Crystal record: Bi2InSbSe6 (Pm)

This crystal was built from BiSbTe3 (P21/m) by replacing Te by Se, then replacing 50% of the Sb by In in an ordered pattern.

How was it computed?
Our DFT code relaxed the cell in HSE06, with our DFT code's soft PAW datasets, plane waves to 420 eV, Gaussian smearing of 0.02 eV, and energies, forces and stresses corrected to twice the k-points along each axis by r2SCAN's change. A copy was also relaxed with r2SCAN (our DFT code).

Computing times, on virtual CPUs of a shared Intel Xeon server
Method | k-points | One run
HSE06 (our DFT code) | 3×4×2 | 4 min on 2 CPUs
r2SCAN (our DFT code) | 4×6×3 | 3.7 min on 2 CPUs
r2SCAN+D3(BJ)-ATM (our DFT code) | 4×6×3 | 2 min on 2 CPUs
CAM-B3LYP (our DFT code) | 3×4×2 | 3.2 min on 4 CPUs
One run is the wall time to compute the 10-atom cell from scratch, at fixed geometry with those k-points, plus any analysis of its bands, orbitals and charges, which differs between methods. Semilocal runs correct the energies, forces and stresses of HSE06 (our DFT code) and CAM-B3LYP (our DFT code) for a coarse k-mesh, and a single run's time leaves them out.

Spin-orbit coupling is left out of the properties listed below, though the crystal holds Bi and Sb. The HSE06 k-mesh is coarse, which can put its gap about 0.05 eV off.

What does the calculation predict?
Property | Method and value
Band gap (eV) | HSE06 gives 0.83, r2SCAN gives 0.60
Formation energy (eV/atom) | HSE06 gives −0.382, r2SCAN gives −0.421
Volume per atom (Å³) | HSE06 gives 29.73, r2SCAN gives 29.69

In HSE06 the gap is indirect. CAM-B3LYP typically makes a semiconductor's gap 2.5 eV too wide. The hybrid CAM-B3LYP in our DFT code disagrees on the band gap, giving 3.37 eV. Local-orbital LDA in the program CP2K disagrees on the band gap, giving 0.18 eV.

What is known of its stability?
At 0 K, HSE06 finds no imaginary vibration at the zone centre. Its HSE06 energy of mixing from BiSbSe3 and BiInSe3 in the P21/m structure is +10 meV/atom.

Where are the atoms?
The crystal is monoclinic (Pm). Its primitive cell in JSON:
{"lattice_angstrom": [[7.0459, 0.0, 0.0924], [0.0, 4.0543, 0.0], [-2.0466, 0.0, 10.3792]], "species": ["In", "Sb", "Se", "Se", "Se", "Se", "Se", "Se", "Bi", "Bi"], "fractional": [[0.2638, 0.75, 0.5141], [0.7239, 0.25, 0.4854], [0.5233, 0.75, 0.3407], [0.4613, 0.25, 0.6533], [0.7566, 0.75, 0.0104], [0.2457, 0.25, 0.9902], [0.961, 0.75, 0.6512], [0.0604, 0.25, 0.3542], [0.1359, 0.75, 0.1494], [0.8682, 0.25, 0.8511]]}